Crystal record: Hf2TeSe6 (P-31m)

Hf2TeSe6 was derived from Sn2TeS6 (P-31m) by replacing S by Se, then replacing Sn by Hf.

The geometry is from r2SCAN+D3(BJ) (VASP, 500 eV cutoff) under symmetry constraints. Single-point runs followed with G0W0@HSE06 (VASP). Values from rev-vdW-DF2 (VASP) follow a separate relaxation.

Computing times, on virtual CPUs of a shared Intel Xeon server
Method | k-points | One run
r2SCAN+D3(BJ) (VASP) | 5×5×5 | not given
r2SCAN+D3(BJ) (GPAW) | 5×5×5 | 5.1 min on 4 CPUs
rev-vdW-DF2 (VASP) | 5×5×5 | not given
LAK (VASP) | 5×5×5 | not given
HSE06+D3(BJ) (VASP) | 6×6×6 | not given
HSE12 (VASP) | 3×3×3 | not given
G0W0@HSE06 (VASP) | 3×3×3 | not given
evGW0@r2SCAN (VASP) | 3×3×3 | not given
One run is the wall time to compute the 9-atom cell from scratch, at fixed geometry with those k-points, plus any analysis of its bands, orbitals and charges, which differs between methods. HSE06+D3(BJ) (VASP) takes its exact exchange from every second k-point along each axis.

The G0W0@HSE06 k-mesh misses a band edge, which was reached by a step of 0.51 eV along the r2SCAN+D3(BJ) bands. Spin-orbit coupling is left out of the properties listed below, though the crystal holds Te.

The crystal is trigonal (P-31m). Its primitive cell in POSCAR format:
Hf2TeSe6
1.0
6.6404 0 0
-3.3202 5.7507 0
0 0 6.1626
Se Hf Te
6 2 1
Direct
0.3456 0 0.2528
0.6544 0 0.7472
0 0.3456 0.2528
0 0.6544 0.7472
0.6544 0.6544 0.2528
0.3456 0.3456 0.7472
0.3333 0.6667 0
0.6667 0.3333 0
0 0 0

Band gap (eV): r2SCAN+D3(BJ) gives 1.61, G0W0@HSE06 gives 2.11, rev-vdW-DF2 gives 1.12
Formation energy (eV/atom): r2SCAN+D3(BJ) gives −1.027, rev-vdW-DF2 gives −0.880
Volume per atom (Å³): r2SCAN+D3(BJ) gives 26.15, rev-vdW-DF2 gives 25.98
Harmonic-mean electron mass (m_e): rev-vdW-DF2 gives 0.973

In r2SCAN+D3(BJ) the gap is indirect; the valence edge is mainly Se p; the conduction edge is mainly Hf d and Te p. The self-consistent evGW0@r2SCAN in the program VASP gives a band gap of 2.12 eV. PBEsol+SOC in the program VASP disagrees on the harmonic-mean electron mass, giving 5.308 m_e. BEEF-vdW in the program VASP disagrees on the volume per atom, giving 29.03 Å³.

At 0 K, rev-vdW-DF2 finds no imaginary vibration at the zone centre.